Relaxed structures: CdSe

In CdSe, every Se atom was replaced by S or Te. Each began in the structure of CdSe, and the atoms and the lattice relaxed within its symmetry.

CdS (P63mc), held on the lattice of CdSe, relaxed in PBE (CP2K):
{"group": "P6_3mc", "cell": {"a": 4.397, "c": 7.184}, "sites": [["Cd", "2b", "1/3", "2/3", 0.9997], ["S", "2b", "1/3", "2/3", 0.3762]]}
